Hf4MoGa (P4/mcc)

Hf4MoGa was derived from Hf4FeGa (P4/mcc) by replacing Fe by Mo.

r2SCAN: meta-GGA DFT (our DFT code), gave the structure
HSE06: hybrid DFT (our DFT code), relaxed for itself
PBEsol: plane-wave DFT (our DFT code), relaxed for itself

Computing times, on virtual CPUs of a shared AMD EPYC server
Method | k-points | One run
r2SCAN (our DFT code) | 5×5×6 | 79 s on 1 CPU
r2SCAN (VASP) | 5×5×6 | not given
PBEsol (our DFT code) | 5×5×6 | 66 s on 1 CPU
MN15-L (VASP) | 5×5×6 | not given
r2SCAN (our DFT code, second run) | 5×5×6 | 53 s on 1 CPU
HISS+SOC (our DFT code) | 5×5×6 | 5.1 min on 16 CPUs
HSE06 (our DFT code) | 5×5×6 | 65 s on 12 CPUs
One run is the wall time to compute the 12-atom cell from scratch, at fixed geometry with those k-points, plus any analysis of its bands, orbitals and charges, which differs between methods.

HSE06 tends to make a metal's bands too wide and its moments too large, so a GGA is often nearer to measurement. The density of states is a broadened average over interpolated bands, and can be 20% or more from the value at the Fermi level itself.

The crystal is tetragonal (P4/mcc). Its primitive cell in JSON:
{"lattice_angstrom": [[6.7181, 0.0, 0.0], [0.0, 6.7181, 0.0], [0.0, 0.0, 5.303]], "species": ["Mo", "Mo", "Ga", "Ga", "Hf", "Hf", "Hf", "Hf", "Hf", "Hf", "Hf", "Hf"], "fractional": [[0.0, 0.0, 0.25], [0.0, 0.0, 0.75], [0.5, 0.5, 0.25], [0.5, 0.5, 0.75], [0.1563, 0.3415, 0.0], [0.8437, 0.6585, 0.0], [0.6585, 0.1563, 0.0], [0.3415, 0.8437, 0.0], [0.1563, 0.6585, 0.5], [0.8437, 0.3415, 0.5], [0.6585, 0.8437, 0.5], [0.3415, 0.1563, 0.5]]}

Property | r2SCAN | HSE06 | PBEsol
Formation energy (eV/atom) | −0.163 | −0.131 | −0.167
Volume per atom (Å³) | 19.95 | 20.13 | 19.47
Density of states within 0.4 eV of E_F (states/eV per atom) | 0.89 | 0.71 | 0.93
Highest phonon at Γ (cm⁻¹) | n/a | n/a | 236

It has no band gap in r2SCAN. It has none in HISS+SOC or HSE06 either.

At 0 K, PBEsol finds no imaginary vibration at the zone centre.